Relaxed structures: Ag5BiTe6

One point defect at a time was put into Ag5BiTe6: Te-on-Ag antisite (site 1 of 3); Ag-on-Te antisite (site 2 of 2); Te interstitial. The perfect cell has 36 atoms. Its lattice was held, and the atoms relaxed.

A neutral Te-on-Ag antisite (site 1 of 3) in Ag5BiTe6 (C2/m), 36-atom cell, relaxed in r2SCAN:
{"group": "C2/m", "cell": {"a": 13.972, "b": 12.585, "c": 11.985, "beta": 115.55}, "sites": [["Ag", "4g", 0, 0.3423, 0], ["Ag", "4h", 0, 0.3299, 0.5], ["Ag", "4i", 0.1672, 0.5, 0.3337], ["Ag", "8j", 0.1623, 0.1643, 0.8315], ["Ag", "8j", 0.1709, 0.1581, 0.3362], ["Bi", "2c", 0, 0, 0.5], ["Bi", "4i", 0.1614, 0.5, 0.8306], ["Te", "2a", 0, 0, 0], ["Te", "4i", 0.0066, 0, 0.2529], ["Te", "4i", 0.1593, 0.5, 0.5712], ["Te", "4i", 0.1707, 0.5, 0.0931], ["Te", "8j", 0.0089, 0.3257, 0.2532], ["Te", "8j", 0.1648, 0.1771, 0.0786], ["Te", "8j", 0.1731, 0.1736, 0.5914]]}

A neutral Te-on-Ag antisite (site 1 of 3) in Ag5BiTe6 (C2/m), 36-atom cell, relaxed in PBEsol:
{"group": "C2/m", "cell": {"a": 13.73, "b": 12.397, "c": 11.706, "beta": 115.58}, "sites": [["Ag", "4g", 0, 0.3433, 0], ["Ag", "4h", 0, 0.3284, 0.5], ["Ag", "4i", 0.1663, 0.5, 0.3326], ["Ag", "8j", 0.1621, 0.1644, 0.832], ["Ag", "8j", 0.1706, 0.1559, 0.3353], ["Bi", "2c", 0, 0, 0.5], ["Bi", "4i", 0.1621, 0.5, 0.8301], ["Te", "2a", 0, 0, 0], ["Te", "4i", 0.0025, 0, 0.2501], ["Te", "4i", 0.1577, 0.5, 0.5671], ["Te", "4i", 0.1714, 0.5, 0.0958], ["Te", "8j", 0.0095, 0.3234, 0.2547], ["Te", "8j", 0.1655, 0.1814, 0.0827], ["Te", "8j", 0.1748, 0.1746, 0.5888]]}

A neutral Ag-on-Te antisite (site 2 of 2) in Ag5BiTe6 (C2/m), 36-atom cell, relaxed in r2SCAN:
36
Lattice="1.1613 -6.2927 6.8889 1.1613 6.2927 6.8889 -9.8031 0 6.8952" pbc="T T T"
Ag -1.25 -2.069 3.448
Te 0.215 -4.006 5.133
Te -0.279 0.115 5.07
Te 0.106 4.066 5.138
Ag -6.154 -1.89 6.896
Ag -2.48 -0.009 6.924
Ag -6.148 1.88 6.908
Ag 1.138 1.997 6.857
Te -1.207 -6.204 8.525
Te -8.436 1.966 8.524
Te -1.267 -2.213 8.561
Te -1.418 2.286 8.658
Te -5.095 -3.979 8.808
Te -4.745 -0.012 8.786
Bi -0.073 -0.043 10.246
Ag -0.113 -4.149 10.289
Ag -3.724 2.181 10.338
Ag -7.357 -4.03 10.4
Ag -3.776 -2.112 10.465
Bi -7.325 -0.142 10.5
Te -5.988 2.129 12.063
Te -2.703 -4.121 12.22
Te -2.553 -0.164 12.167
Te -2.601 4.062 12.235
Ag -6.086 -2.202 12.368
Ag -8.624 -2.087 13.737
Ag 2.285 -0.019 13.738
Ag -4.943 0.107 13.745
Ag -1.387 1.982 13.743
Ag -1.303 -2.048 13.803
Te -7.441 -0.103 15.188
Te -4.088 -2.076 15.313
Te -7.388 4.098 15.329
Ag -6.269 -2.123 17.165
Bi -2.608 0 17.172
Te -5.178 0.054 18.877

A neutral Ag-on-Te antisite (site 2 of 2) in Ag5BiTe6 (C2/m), 36-atom cell, relaxed in PBEsol:
36
Lattice="1.1497 -6.1987 6.7682 1.1497 6.1987 6.7682 -9.5632 0 6.7503" pbc="T T T"
Ag -1.246 -2.038 3.381
Te 0.106 -3.944 5.073
Te -0.203 0.047 5.074
Te 0.028 3.996 5.113
Ag -6.019 -1.79 6.75
Ag -5.982 1.732 6.749
Ag -2.401 -0.026 6.816
Ag 1.149 1.979 6.787
Te -1.111 -6.153 8.398
Te -1.244 -2.23 8.388
Te -1.333 2.248 8.395
Te -4.956 -3.898 8.514
Te -4.609 -0.013 8.59
Ag -0.035 -4.13 10.127
Bi -0.047 -0.004 10.076
Ag -3.657 2.175 10.124
Ag -7.156 -3.902 10.236
Ag -3.643 -2.11 10.242
Bi -7.036 -0.268 10.448
Te -2.55 -4.099 11.935
Te -2.556 -0.05 11.88
Te -5.955 2.243 11.879
Te -2.486 4.015 11.963
Ag -5.797 -2.207 12.207
Ag -8.354 -2.047 13.503
Ag -1.288 -1.968 13.488
Ag 2.263 -0.015 13.491
Ag -4.814 0.156 13.487
Ag -1.323 1.944 13.52
Te -3.873 -2.142 14.911
Te -7.148 -0.095 14.999
Te -7.134 -4.186 15.074
Te -7.225 4.074 15.126
Ag -6.092 -2.116 16.817
Bi -2.537 -0.03 16.808
Te -5.1 0.058 18.492

A neutral Te interstitial in Ag5BiTe6 (C2/m), 36-atom cell, relaxed in r2SCAN:
37
Lattice="1.1613 -6.2927 6.8889 1.1613 6.2927 6.8889 -9.8031 0 6.8952" pbc="T T T"
Ag 0.007 0.4 2.555
Te -0.29 3.819 5.227
Te -0.054 -0.108 5.369
Te -3.865 2 5.467
Ag -2.534 -0.155 6.768
Ag 0.939 5.864 6.795
Ag -6.208 -2.018 7.043
Ag -6.172 1.793 7.011
Ag 1.173 1.924 6.995
Te -1.281 -2.211 8.328
Te -1.31 1.984 8.513
Te -4.88 4.051 8.534
Te -4.915 -4.132 8.568
Te -4.728 -0.139 8.65
Bi -0.11 -0.204 10.329
Ag -3.813 2.003 10.335
Ag -0.696 -4.064 10.373
Ag -3.645 -2.313 10.365
Bi -3.961 6.196 10.435
Ag -7.41 -4.251 10.467
Bi -7.087 -0.099 10.491
Te -0.233 3.931 10.452
Ag -7.419 4.128 10.499
Te -2.748 -0.161 11.994
Te -2.712 3.942 12.134
Te -6.216 -2.346 12.184
Te -6.442 6.124 12.22
Te 1.032 1.857 12.286
Te -6.23 2.147 12.296
Ag -1.457 1.87 13.746
Ag -8.62 -2.11 13.77
Ag -1.401 -2.12 13.794
Ag -4.988 -0.1 13.852
Te -7.205 -3.839 15.412
Te -0.292 -0.049 15.542
Te -7.479 4.026 15.533
Te -7.222 0.012 15.683

A neutral Te interstitial in Ag5BiTe6 (C2/m), 36-atom cell, relaxed in PBEsol:
37
Lattice="1.1497 -6.1987 6.7682 1.1497 6.1987 6.7682 -9.5632 0 6.7503" pbc="T T T"
Ag -0.005 0.254 2.57
Te -0.163 3.721 5.087
Te -0.004 -4.302 5.276
Te 0.004 -0.087 5.355
Te -3.716 1.997 5.387
Ag -2.438 -0.148 6.64
Ag 0.836 5.805 6.7
Ag -6.073 -1.887 6.911
Ag -6.019 1.684 6.868
Ag 1.157 1.923 6.888
Te -1.304 -2.207 8.211
Te -4.872 -4.043 8.391
Te -1.375 1.974 8.365
Te -4.868 3.987 8.41
Te -4.548 -0.116 8.496
Bi -0.064 -0.18 10.136
Ag -0.605 -4.033 10.188
Ag -3.507 -2.291 10.16
Ag -3.692 2.007 10.173
Bi -6.877 -0.102 10.335
Te -0.226 3.916 10.27
Ag -7.233 4.021 10.256
Te -2.613 -0.159 11.832
Te -5.892 -2.385 11.928
Te -2.666 3.932 11.984
Te -6.386 6.042 11.969
Te -5.951 2.133 12.071
Ag -1.397 1.893 13.437
Ag -8.347 -2.1 13.519
Ag -1.332 -2.081 13.553
Ag -4.829 -0.106 13.56
Te -7.048 -3.875 15.12
Te -0.317 0.009 15.19
Te -7.254 3.928 15.203
Te -7.053 -0.023 15.258
Bi -2.748 -0.054 17.012
Ag -6.071 1.993 16.986
